Ti3AuIn2 (P4/mmm)

This crystal was modelled from Sc3AuIn2 (P4/mmm) by replacing Sc by Ti.

The geometry is from r2SCAN (VASP, 450 eV cutoff) under symmetry constraints. Single-point runs followed with the hybrid HSE06 (VASP) and RPA@r2SCAN (VASP). Values from PBEsol (VASP) follow a separate relaxation.

Computing times, on virtual CPUs of a shared Intel Xeon server
Method | k-points | One run
r2SCAN (VASP) | 10×10×3 | not given
r2SCAN (GPAW) | 10×10×3 | 1.7 min on 6 CPUs
PBEsol (VASP) | 10×10×3 | not given
r2SCAN+SOC (VASP) | 10×10×3 | not given
TPSS (VASP) | 10×10×3 | not given
HSE06 (VASP) | 10×10×4 | not given
HSEsol (VASP) | 10×10×4 | not given
RPA@r2SCAN (VASP) | n/a | not given
PBEsol+DMFT (w2dynamics) | 14×14×4 | not given
One run is the wall time to compute the 6-atom cell from scratch, at fixed geometry with those k-points, plus any analysis of its bands, orbitals and charges, which differs between methods. HSE06 (VASP) takes its exact exchange from every second k-point along each axis. HSEsol (VASP) takes its exact exchange from every second k-point along each axis. The RPA's time for a cell covers about twenty starts of its program, on the primitive cell and several k-meshes, which count as one run. DMFT's k-points and times are for primitive cells, which can have fewer atoms, and one run covers its bands and all the iterations of its loop.

The RPA's numerical error is about 5 meV per atom in a crystal with a clear gap and 15 in one without, or at times three times that, so it doesn't resolve smaller differences. HSE06 tends to make a metal's bands too wide and its moments too large, so a GGA is often nearer to measurement. The density of states is a broadened average over interpolated bands, and can be 20% or more from the value at the Fermi level itself.

The crystal is tetragonal (P4/mmm). Its primitive cell in fractional coordinates:
a, b, c = 2.974, 2.974, 12.373 Å; α, β, γ = 90°, 90°, 90°
Ti 0 0 0
Ti 0 0 0.3465
Ti 0 0 0.6535
In 0.5 0.5 0.1733
In 0.5 0.5 0.8267
Au 0.5 0.5 0.5

Formation energy (eV/atom): r2SCAN gives −0.306, PBEsol gives −0.291, RPA@r2SCAN gives −0.263
Volume per atom (Å³): r2SCAN gives 18.24, PBEsol gives 17.74
Bulk modulus (GPa): r2SCAN gives 119, PBEsol gives 121
Density of states at E_F (states/eV per atom): r2SCAN gives 0.88, HSE06 gives 0.57, PBEsol gives 0.93
Shear modulus (GPa): r2SCAN gives 59, PBEsol gives 60
Debye temperature from elasticity (K): r2SCAN gives 330, PBEsol gives 331
Highest phonon at Γ (cm⁻¹): PBEsol gives 242

It has no band gap in r2SCAN, and the states at the Fermi level are mainly Ti d. It has none in HSE06 or HSEsol either. Dynamical mean-field theory (PBEsol+DMFT in w2dynamics; U = 3.7 eV and J = 0.57 eV on Ti d) describes the paramagnet at 600 K. Such results depend on U and J. The paramagnet is a Fermi liquid. It has a mass enhancement of 1.5 and no large unscreened d moment.

At 0 K, PBEsol finds no imaginary vibration at the zone centre.